Relaxed structures: KBiHf2O6

In KBiHf2O6, every Hf atom was replaced by Ti, Zr, Nb or Sn. Each began in the structure of KBiHf2O6, and the atoms and the lattice relaxed within its symmetry.

KBiTi2O6 (Amm2), unstable to distortion according to a learned potential, relaxed in PBEsol (VASP):
{"group": "Amm2", "cell": {"a": 7.771, "b": 5.522, "c": 5.664}, "sites": [["Bi", "2b", 0.5, 0, 0.0744], ["K", "2a", 0, 0, 0.0027], ["O", "2a", 0, 0, 0.492], ["O", "2b", 0.5, 0, 0.4609], ["O", "8f", 0.2673, 0.2441, 0.2244], ["Ti", "4c", 0.2425, 0, 0.516]]}

KBiTi2O6 (Amm2), held on the lattice of KBiHf2O6, relaxed in PBEsol (VASP):
{"group": "Amm2", "cell": {"a": 8.223, "b": 5.749, "c": 5.889}, "sites": [["Bi", "2b", 0.5, 0, 0.098], ["K", "2a", 0, 0, 0.0153], ["O", "2a", 0, 0, 0.5007], ["O", "2b", 0.5, 0, 0.4563], ["O", "8f", 0.2681, 0.2478, 0.2101], ["Ti", "4c", 0.2391, 0, 0.5244]]}
